Hf2RhZn (Fm-3m)

Hf2RhZn was modelled from Sc2RhZn (Fm-3m) by replacing Sc by Hf.

Structure relaxed by r2SCAN in our DFT code. Relaxed separately: the hybrid HSE06 (our DFT code), PBEsol (our DFT code) and the machine-learned potential PET-OMAD-S.

Computing times, on virtual CPUs of a shared AMD EPYC server
Method | k-points | One run
r2SCAN (our DFT code) | 11×11×11 | 31 s on 1 CPU
r2SCAN (VASP) | 11×11×11 | not given
PBEsol (our DFT code) | 11×11×11 | 24 s on 1 CPU
LAK (VASP) | 11×11×11 | not given
HSE06 (our DFT code) | 9×9×9 | 37 s on 6 CPUs
PET-OMAD-S | n/a | under 1 s on 1 CPU
PBEsol+DMFT (w2dynamics) | 16×16×16 | not given
One run is the wall time to compute the 4-atom cell from scratch, at fixed geometry with those k-points, plus any analysis of its bands, orbitals and charges, which differs between methods. DMFT's k-points and times are for primitive cells, which can have fewer atoms, and one run covers its bands and all the iterations of its loop.

A machine-learned potential finds that this structure, once disturbed, distorts and gains at least 35 meV per atom. The Fermi velocity is from interpolated bands, which at times puts it 10 to 20% too low. HSE06 tends to make a metal's bands too wide and its moments too large, so a GGA is often nearer to measurement. The density of states is a broadened average over interpolated bands, and can be 20% or more from the value at the Fermi level itself.

Cubic, Fm-3m (No. 225), with a = 6.554 Å
Hf 8c (1/4, 1/4, 1/4)
Zn 4b (0, 0, 1/2)
Rh 4a (0, 0, 0)

At 0 K, PBEsol finds no imaginary vibration at the zone centre, though PET-OMAD-S finds it unstable, with imaginary vibration in a supercell of 32 atoms (down to 48i cm⁻¹).

Property | r2SCAN | HSE06 | PBEsol | PET-OMAD-S
Formation energy (eV/atom) | −0.479 | −0.503 | −0.447 | −0.476
Volume per atom (Å³) | 17.60 | 17.78 | 17.24 | 17.29
Bulk modulus (GPa) | n/a | 151 | 156 | 148
Density of states at E_F (states/eV per atom) | 0.81 | 0.69 | 0.85 | n/a
Shear modulus (GPa) | n/a | 34 | 31 | 27
Debye temperature from elasticity (K) | n/a | 216 | 204 | 192
Highest phonon at Γ (cm⁻¹) | n/a | 171 | 171 | 166
Mean Fermi velocity (10⁵ m/s) | 4.1 | 4.7 | 3.8 | n/a

It has no band gap in r2SCAN, and the states at the Fermi level are mainly Hf d and Rh d. It has none in HSE06 either. Dynamical mean-field theory (PBEsol+DMFT in w2dynamics; U = 4.5 eV and J = 0.67 eV on Rh d) describes the paramagnet at 600 K. Such results depend on U and J. The paramagnet is a Fermi liquid. It has a mass enhancement of 1.0 and no large unscreened d moment.